Orthorhombic TiVPb3 from first principles

The starting structure is that of Ti2Sn3 (Cmce), with the Ti on one of its sites replaced by V, and Sn replaced by Pb.

Method
VASP relaxed the atoms and the lattice in PBE, with PBE PAW potentials (Ti_pv, V_pv, Pb_d), a 520 eV cutoff, Gaussian smearing of 0.1 eV and 5×5×4 k-points along the computed cell's own vectors. The spins are collinear and spin–orbit coupling is left out, so no moment has an orbital part. An atom's moment is the part within a sphere round it, so the atoms' moments needn't add up to the cell's. In a test, such moments on V to Ni lay typically 0.2 to 0.4 μB from measured ordered moments. In a test, a search of spin orders like the one below ended with antiparallel spins for three in four known antiferromagnets, and with parallel ones for seven in eight ferromagnets.

Computing times, on virtual CPUs of a shared server
Method | k-points | Work | Runs | Total CPU time
PBE (VASP) | 5×5×4 | 1 cell of 20 atoms, relaxed | 8 | 26 h
A total includes any relaxation, mostly from another method's geometry, and further runs for band edges, spin states, other properties or references, whose cells and meshes can differ.

A machine-learned potential finds that the relaxed structure, once disturbed, distorts and gains about 11 meV per atom or more. The PBE formation energy is against the pure elements, each relaxed by the same method, and has no fitted corrections. In a test on known compounds, such values lay typically 0.05 eV per atom from measured enthalpies, and over 0.18 in one case of ten.

Structure
The crystal is orthorhombic (Cmce). Its 20-atom cell in POSCAR format:
TiVPb3
1.0
3.0856 -10.3381 0
3.0856 10.3381 0
0 0 7.0973
Ti V Pb
4 4 12
Direct
0.0855 0.9145 0.4671
0.5855 0.4145 0.0329
0.9145 0.0855 0.5329
0.4145 0.5855 0.9671
0.5906 0.9094 0.25
0.9094 0.5906 0.75
0.4094 0.0906 0.75
0.0906 0.4094 0.25
0.2265 0.7735 0.4262
0.8786 0.1214 0.9279
0.7265 0.2735 0.0738
0.2735 0.7265 0.9262
0.7669 0.7331 0.75
0.1214 0.8786 0.0721
0.3786 0.6214 0.5721
0.7331 0.7669 0.25
0.7735 0.2265 0.5738
0.2669 0.2331 0.75
0.2331 0.2669 0.25
0.6214 0.3786 0.4279

Spin moments in μB, in the same order of atoms:
PBE: 0.00 0.00 0.00 0.00 1.09 1.09 −1.09 −1.09 0.00 0.00 0.00 0.00 −0.01 0.00 0.00 −0.01 0.00 0.01 0.01 0.00

Results
Net spin moment of the 20-atom cell: PBE gives 0.00 μB
Formation energy: PBE gives 0.180 eV/atom
Volume: PBE gives 22.64 Å³ per atom

In PBE the state given has antiparallel spins that cancel, and no gap or one of under 0.1 eV. Its spins started with sizes of 2.5 μB on V. The crystal was first relaxed from a start with parallel spins, and two other patterns of signs were then tried at that geometry. The lower lay 4 meV per atom of V below the first state, so it was relaxed in its turn and is the one given. The first had parallel spins, with a net moment of 0.88 μB for this cell. So small a difference leaves the true order open. The relaxation kept the symmetry of the atoms and their starting spins. Any distortions of under 0.02 Å were then averaged out.

As the formation energy is positive, the crystal is unstable against its elements in this method.